Relaxed structures: PdNiGe

In PdNiGe, one Ni atom in 8 was replaced by Mn, Pt or Au. All runs used one cell of 24 atoms, in which the atoms and the lattice relaxed.

PdNiGe (P4/nmm), relaxed in HISS:
{"group": "P4/nmm", "origin": 2, "cell": {"a": 3.577, "c": 6.192}, "sites": [["Ge", "2c", 0.25, 0.25, 0.7582], ["Ni", "2a", 0.25, 0.75, 0], ["Pd", "2c", 0.25, 0.25, 0.3622]]}

Mn substituting for Ni in PdNiGe (P4/nmm), 1 in 8, spin-polarized, relaxed in r2SCAN:
{"group": "I-4m2", "cell": {"a": 7.243, "c": 12.515}, "sites": [["Ge", "8i", 0, 0.2501, 0.622], ["Ge", "8i", 0, 0.2596, 0.1247], ["Mn", "2a", 0, 0, 0], ["Ni", "2b", 0, 0, 0.5], ["Ni", "4f", 0, 0.5, 0.5018], ["Ni", "8g", 0.2497, 0.2497, 0.5], ["Pd", "8i", 0, 0.2471, 0.3199], ["Pd", "8i", 0, 0.251, 0.82]]}

Mn substituting for Ni in PdNiGe (P4/nmm), 1 in 8, spin-polarized, relaxed in PBEsol:
{"group": "I-4m2", "cell": {"a": 7.168, "c": 12.506}, "sites": [["Ge", "8i", 0, 0.2491, 0.623], ["Ge", "8i", 0, 0.2536, 0.1241], ["Mn", "2a", 0, 0, 0], ["Ni", "2b", 0, 0, 0.5], ["Ni", "4f", 0, 0.5, 0.5011], ["Ni", "8g", 0.249, 0.249, 0.5], ["Pd", "8i", 0, 0.25, 0.3196], ["Pd", "8i", 0, 0.2519, 0.8197]]}

Mn substituting for Ni in PdNiGe (P4/nmm), 1 in 8, spin-polarized, relaxed in HSE06:
{"group": "I-4m2", "cell": {"a": 7.218, "c": 12.578}, "sites": [["Ge", "8i", 0, 0.2514, 0.6214], ["Ge", "8i", 0, 0.2658, 0.1265], ["Mn", "2a", 0, 0, 0], ["Ni", "2b", 0, 0, 0.5], ["Ni", "4f", 0, 0.5, 0.5021], ["Ni", "8g", 0.2497, 0.2497, 0], ["Pd", "8i", 0, 0.2427, 0.3192], ["Pd", "8i", 0, 0.2498, 0.8193]]}

Mn substituting for Ni in PdNiGe (P4/nmm), 1 in 8, spin-polarized, relaxed in HISS:
{"group": "I-4m2", "cell": {"a": 7.189, "c": 12.537}, "sites": [["Ge", "8i", 0, 0.2522, 0.6206], ["Ge", "8i", 0, 0.2681, 0.1268], ["Mn", "2a", 0, 0, 0], ["Ni", "2b", 0, 0, 0.5], ["Ni", "4f", 0, 0.5, 0.5019], ["Ni", "8g", 0.2496, 0.2496, 0], ["Pd", "8i", 0, 0.2412, 0.3191], ["Pd", "8i", 0, 0.2497, 0.8189]]}

Pt substituting for Ni in PdNiGe (P4/nmm), 1 in 8, relaxed in r2SCAN:
{"group": "I-4m2", "cell": {"a": 7.277, "c": 12.512}, "sites": [["Ge", "8i", 0, 0.2498, 0.6221], ["Ge", "8i", 0, 0.2606, 0.1243], ["Ni", "2b", 0, 0, 0.5], ["Ni", "4f", 0, 0.5, 0.5014], ["Ni", "8g", 0.2455, 0.2455, 0.5], ["Pd", "8i", 0, 0.2461, 0.3199], ["Pd", "8i", 0, 0.255, 0.8181], ["Pt", "2a", 0, 0, 0]]}

Pt substituting for Ni in PdNiGe (P4/nmm), 1 in 8, relaxed in PBEsol:
{"group": "I-4m2", "cell": {"a": 7.221, "c": 12.497}, "sites": [["Ge", "8i", 0, 0.25, 0.623], ["Ge", "8i", 0, 0.2607, 0.1252], ["Ni", "2b", 0, 0, 0.5], ["Ni", "4f", 0, 0.5, 0.5014], ["Ni", "8g", 0.2454, 0.2454, 0.5], ["Pd", "8i", 0, 0.2456, 0.3201], ["Pd", "8i", 0, 0.2541, 0.8184], ["Pt", "2a", 0, 0, 0]]}

Pt substituting for Ni in PdNiGe (P4/nmm), 1 in 8, relaxed in HSE06:
{"group": "I-4m2", "cell": {"a": 7.239, "c": 12.538}, "sites": [["Ge", "8i", 0, 0.2493, 0.6219], ["Ge", "8i", 0, 0.2606, 0.1237], ["Ni", "2b", 0, 0, 0.5], ["Ni", "4f", 0, 0.5, 0.5017], ["Ni", "8g", 0.2453, 0.2453, 0.5], ["Pd", "8i", 0, 0.2471, 0.3188], ["Pd", "8i", 0, 0.2546, 0.8174], ["Pt", "2a", 0, 0, 0]]}

Pt substituting for Ni in PdNiGe (P4/nmm), 1 in 8, relaxed in HISS:
{"group": "I-4m2", "cell": {"a": 7.212, "c": 12.465}, "sites": [["Ge", "8i", 0, 0.2493, 0.6212], ["Ge", "8i", 0, 0.2609, 0.1231], ["Ni", "2b", 0, 0, 0.5], ["Ni", "4f", 0, 0.5, 0.5019], ["Ni", "8g", 0.2453, 0.2453, 0.5], ["Pd", "8i", 0, 0.2473, 0.3187], ["Pd", "8i", 0, 0.2544, 0.8174], ["Pt", "2a", 0, 0, 0]]}

Au substituting for Ni in PdNiGe (P4/nmm), 1 in 8, relaxed in r2SCAN:
{"group": "I-4m2", "cell": {"a": 7.314, "c": 12.493}, "sites": [["Au", "2a", 0, 0, 0], ["Ge", "8i", 0, 0.252, 0.6218], ["Ge", "8i", 0, 0.2694, 0.1272], ["Ni", "2b", 0, 0, 0.5], ["Ni", "4f", 0, 0.5, 0.502], ["Ni", "8g", 0.2469, 0.2469, 0.5], ["Pd", "8i", 0, 0.2398, 0.3214], ["Pd", "8i", 0, 0.2522, 0.8184]]}

Au substituting for Ni in PdNiGe (P4/nmm), 1 in 8, relaxed in PBEsol:
{"group": "I-4m2", "cell": {"a": 7.254, "c": 12.477}, "sites": [["Au", "2a", 0, 0, 0], ["Ge", "8i", 0, 0.2528, 0.6227], ["Ge", "8i", 0, 0.2694, 0.1283], ["Ni", "2b", 0, 0, 0.5], ["Ni", "4f", 0, 0.5, 0.5017], ["Ni", "8g", 0.2469, 0.2469, 0.5], ["Pd", "8i", 0, 0.2385, 0.3217], ["Pd", "8i", 0, 0.2509, 0.8188]]}

Au substituting for Ni in PdNiGe (P4/nmm), 1 in 8, relaxed in HSE06:
{"group": "I-4m2", "cell": {"a": 7.276, "c": 12.517}, "sites": [["Au", "2a", 0, 0, 0], ["Ge", "8i", 0, 0.2515, 0.6216], ["Ge", "8i", 0, 0.2698, 0.1264], ["Ni", "2b", 0, 0, 0.5], ["Ni", "4f", 0, 0.5, 0.5026], ["Ni", "8g", 0.2468, 0.2468, 0.5], ["Pd", "8i", 0, 0.2414, 0.3198], ["Pd", "8i", 0, 0.2516, 0.8175]]}

Au substituting for Ni in PdNiGe (P4/nmm), 1 in 8, relaxed in HISS:
{"group": "I-4m2", "cell": {"a": 7.249, "c": 12.443}, "sites": [["Au", "2a", 0, 0, 0], ["Ge", "8i", 0, 0.2513, 0.6209], ["Ge", "8i", 0, 0.2699, 0.1258], ["Ni", "2b", 0, 0, 0.5], ["Ni", "4f", 0, 0.5, 0.5027], ["Ni", "8g", 0.2469, 0.2469, 0.5], ["Pd", "8i", 0, 0.242, 0.3197], ["Pd", "8i", 0, 0.2518, 0.8174]]}
